Relaxed structures: ScNbPS2

Biaxial strain was applied to ScNbPS2 in the (0001) plane. Positive strain is tensile. The atoms and the rest of the lattice relaxed, so that the only stress is the imposed one.

ScNbPS2 (R3m), -0.5% biaxial strain in the (0001) plane, relaxed in PBE+D3(BJ) (VASP):
{"group": "R3m", "cell": {"a": 3.486, "c": 26.294}, "sites": [["Nb", "3a", 0, 0, 0.3935], ["P", "3a", 0, 0, 0.0025], ["S", "3a", 0, 0, 0.2175], ["S", "3a", 0, 0, 0.783], ["Sc", "3a", 0, 0, 0.6036]]}

ScNbPS2 (R3m), -1% biaxial strain in the (0001) plane, relaxed in PBE+D3(BJ) (VASP):
{"group": "R3m", "cell": {"a": 3.468, "c": 26.372}, "sites": [["Nb", "3a", 0, 0, 0.6064], ["P", "3a", 0, 0, 0.9975], ["S", "3a", 0, 0, 0.2168], ["S", "3a", 0, 0, 0.7828], ["Sc", "3a", 0, 0, 0.3965]]}

ScNbPS2 (R3m), -1.5% biaxial strain in the (0001) plane, relaxed in PBE+D3(BJ) (VASP):
{"group": "R3m", "cell": {"a": 3.451, "c": 26.453}, "sites": [["Nb", "3a", 0, 0, 0.3936], ["P", "3a", 0, 0, 0.0024], ["S", "3a", 0, 0, 0.217], ["S", "3a", 0, 0, 0.7834], ["Sc", "3a", 0, 0, 0.6035]]}

ScNbPS2 (R3m), -1.5% biaxial strain in the (0001) plane, other dimensions held, relaxed in PBE+D3(BJ) (VASP):
{"group": "R3m", "cell": {"a": 3.451, "c": 26.213}, "sites": [["Nb", "3a", 0, 0, 0.3939], ["P", "3a", 0, 0, 0.0024], ["S", "3a", 0, 0, 0.2163], ["S", "3a", 0, 0, 0.7841], ["Sc", "3a", 0, 0, 0.6032]]}
